Computed properties of MgRhZnGa (F-43m)

MgRhZnGa was modelled from MgRhPdGa (F-43m) by replacing Pd by Zn.

Structure relaxed by r2SCAN in our DFT code. Relaxed separately: the hybrid HSE06 (our DFT code).

Computing times, on virtual CPUs of a shared AMD EPYC server
Method | k-points | One run
r2SCAN (our DFT code) | 10×10×10 | 25 s on 1 CPU
r2SCAN+SOC (our DFT code) | 10×10×10 | 37 s on 1 CPU
HSE06 (our DFT code) | 8×8×8 | 54 s on 2 CPUs
HSE12s (our DFT code) | 8×8×8 | 66 s on 2 CPUs
One run is the wall time to compute the 4-atom cell from scratch, at fixed geometry with those k-points, plus any analysis of its bands, orbitals and charges, which differs between methods.

A machine-learned potential finds that this structure, once disturbed, distorts and gains at least 80 meV per atom. The plasma energy is the unscreened one, from the bands' slopes on the Fermi surface, which was sampled on a fine grid of its own, and not on the k-mesh. It is not the plasmon's energy, which is shifted by transitions between bands. Among metals that have been measured, Drude fits to optical data mostly come within 10% of such values for simple and noble metals. They are up to about 40% lower for transition metals and their compounds, and lower still for strongly correlated ones. The product ρλ of resistivity and mean free path follows from the Fermi surface alone, which was sampled on a fine grid of its own, and not on the k-mesh. It assumes one mean free path λ for all electrons, and gives neither ρ nor λ by itself. The smaller it is, the less resistivity a thin film's or wire's surfaces add. As a guide to real films it is rough: among metals that have been measured, fits to resistivity against thickness match it for some, and are larger for most, at times tenfold. HSE06 tends to make a metal's bands too wide and its moments too large, so a GGA is often nearer to measurement.

{"space_group": "F-43m (No. 216)", "abc_angstrom": [6.161, 6.161, 6.161], "angles": [90, 90, 90], "sites": [["Mg", "4a", 0, 0, 0], ["Ga", "4b", 0, 0, 0.5], ["Rh", "4c", 0.25, 0.25, 0.25], ["Zn", "4d", 0.25, 0.25, 0.75]]}

Property | r2SCAN | HSE06
Formation energy (eV/atom) | −0.331 | −0.417
Volume per atom (Å³) | 14.61 | 14.73
Drude plasma energy (mean over directions), in eV | 6.96 | n/a
Resistivity times mean free path, ρλ (mean over directions), in 10⁻¹⁶ Ω m² | 8.85 | n/a

It has no band gap in r2SCAN, and the states at the Fermi level are mainly Rh d and Ga p. It has none in HSE06 or HSE12s either.

At 0 K, PBEsol in our DFT code finds almost no stiffness against one strain, though local-orbital optB88-vdW in the program SIESTA finds no imaginary vibration at the zone centre.